Relaxed structures: Rb2KScF6

In Rb2KScF6, every Sc atom was replaced by V, Fe, In or Bi. Each began in the structure of Rb2KScF6, and the atoms and the lattice relaxed within its symmetry.

Rb2KScF6 (Fm-3m), unstable to distortion according to a learned potential, relaxed in PBEsol (Quantum ESPRESSO):
{"group": "Fm-3m", "cell": {"a": 9.001}, "sites": [["F", "24e", 0, 0, 0.2228], ["K", "4b", 0, 0, 0.5], ["Rb", "8c", 0.25, 0.25, 0.25], ["Sc", "4a", 0, 0, 0]]}

Rb2KScF6 (Fm-3m), unstable to distortion according to a learned potential, relaxed in WC (GPAW):
{"group": "Fm-3m", "cell": {"a": 9.019}, "sites": [["F", "24e", 0, 0, 0.2227], ["K", "4b", 0, 0, 0.5], ["Rb", "8c", 0.25, 0.25, 0.25], ["Sc", "4a", 0, 0, 0]]}

Rb2KVF6 (Fm-3m), spin-polarized, relaxed in WC (SIESTA):
{"group": "Fm-3m", "cell": {"a": 8.844}, "sites": [["F", "24e", 0, 0, 0.2189], ["K", "4b", 0, 0, 0.5], ["Rb", "8c", 0.25, 0.25, 0.25], ["V", "4a", 0, 0, 0]]}

Rb2KFeF6 (Fm-3m), spin-polarized, relaxed in WC (SIESTA):
{"group": "Fm-3m", "cell": {"a": 8.859}, "sites": [["F", "24e", 0, 0, 0.2196], ["Fe", "4a", 0, 0, 0], ["K", "4b", 0, 0, 0.5], ["Rb", "8c", 0.25, 0.25, 0.25]]}

Rb2KInF6 (Fm-3m), unstable to distortion according to a learned potential, relaxed in PBEsol (Quantum ESPRESSO):
{"group": "Fm-3m", "cell": {"a": 9.123}, "sites": [["F", "24e", 0, 0, 0.2278], ["In", "4a", 0, 0, 0], ["K", "4b", 0, 0, 0.5], ["Rb", "8c", 0.25, 0.25, 0.25]]}

Rb2KInF6 (Fm-3m), unstable to distortion according to a learned potential, relaxed in WC (SIESTA):
{"group": "Fm-3m", "cell": {"a": 9.151}, "sites": [["F", "24e", 0, 0, 0.2288], ["In", "4a", 0, 0, 0], ["K", "4b", 0, 0, 0.5], ["Rb", "8c", 0.25, 0.25, 0.25]]}

Rb2KBiF6 (Fm-3m), unstable to distortion according to a learned potential, relaxed in WC (GPAW):
{"group": "Fm-3m", "cell": {"a": 9.504}, "sites": [["Bi", "4a", 0, 0, 0], ["F", "24e", 0, 0, 0.2363], ["K", "4b", 0, 0, 0.5], ["Rb", "8c", 0.25, 0.25, 0.25]]}

Rb2KFeF6 (Fm-3m), held on the lattice of Rb2KScF6, spin-polarized, relaxed in PBEsol (Quantum ESPRESSO):
{"group": "Fm-3m", "cell": {"a": 9.001}, "sites": [["F", "24e", 0, 0, 0.2166], ["Fe", "4a", 0, 0, 0], ["K", "4b", 0, 0, 0.5], ["Rb", "8c", 0.25, 0.25, 0.25]]}

Rb2KFeF6 (Fm-3m), held on the lattice of Rb2KScF6, spin-polarized, relaxed in WC (SIESTA):
{"group": "Fm-3m", "cell": {"a": 9.008}, "sites": [["F", "24e", 0, 0, 0.2174], ["Fe", "4a", 0, 0, 0], ["K", "4b", 0, 0, 0.5], ["Rb", "8c", 0.25, 0.25, 0.25]]}
